Relaxed structures: Nb2MoVS8

The amount of As in Nb2MoVS8 was varied, by putting it in place of one S atom (next to 1 Mo and 2 Nb) in cells of 24 and 12 atoms. In each cell the atoms and the lattice relaxed.

Nb2MoVS8 (Pmm2), spin-polarized, relaxed in rVV10:
{"group": "Pmm2", "cell": {"a": 3.307, "b": 12.209, "c": 5.723}, "sites": [["Mo", "1d", 0.5, 0.5, 0.8357], ["Nb", "1b", 0, 0.5, 0.3293], ["Nb", "1c", 0.5, 0, 0.1669], ["S", "2g", 0, 0.1277, 0.343], ["S", "2g", 0, 0.3732, 0.6714], ["S", "2h", 0.5, 0.124, 0.8245], ["S", "2h", 0.5, 0.3707, 0.162], ["V", "1a", 0, 0, 0.6661]]}

As substituting for S (next to 1 Mo and 2 Nb) in Nb2MoVS8 (Pmm2), 6.25% As, spin-polarized, relaxed in rVV10:
24
Lattice="-3.305 0.0103 -5.7181 3.305 0.0103 -5.7181 0 -12.2521 0.0217" pbc="T T T"
Nb 0.049 -6.066 -9.574
S -0.005 -1.552 -9.451
S 0.004 -10.686 -9.432
S 0 -7.631 -7.616
S -0.018 -4.538 -7.6
V 0.002 0.012 -7.606
S -1.653 -10.736 -6.669
S 1.653 -10.726 -6.675
Mo 1.653 -6.086 -6.692
S -1.653 -1.506 -6.706
S 1.653 -1.505 -6.704
Mo -1.653 -6.098 -6.617
As -1.653 -7.977 -4.818
S 1.653 -7.644 -4.813
S -1.653 -4.477 -4.798
S 1.653 -4.518 -4.791
Nb -1.653 -0.021 -4.739
Nb 1.653 0.005 -4.743
Nb -0.049 -6.076 -3.856
S -0.004 -10.697 -3.713
S 0.005 -1.563 -3.733
S 0 -7.641 -1.898
S 0.018 -4.548 -1.881
V -0.002 0.002 -1.888

As substituting for S (next to 1 Mo and 2 Nb) in Nb2MoVS8 (Pmm2), 12.5% As, spin-polarized, relaxed in rVV10:
12
Lattice="-3.2388 0 0 0 0.0356 -5.7546 0 -12.5018 0.074" pbc="T T T"
As -1.619 -8.103 -4.907
S -1.619 -4.524 -4.799
Nb -1.619 -0.013 -4.758
Nb 0 -6.114 -3.855
S 0 -1.582 -3.736
S 0 -10.949 -3.647
S 0 -7.687 -1.923
S 0 -4.591 -1.891
V 0 -0.023 -1.886
S -1.619 -1.548 -0.973
S -1.619 -11.015 -0.882
Mo -1.619 -6.145 -0.9
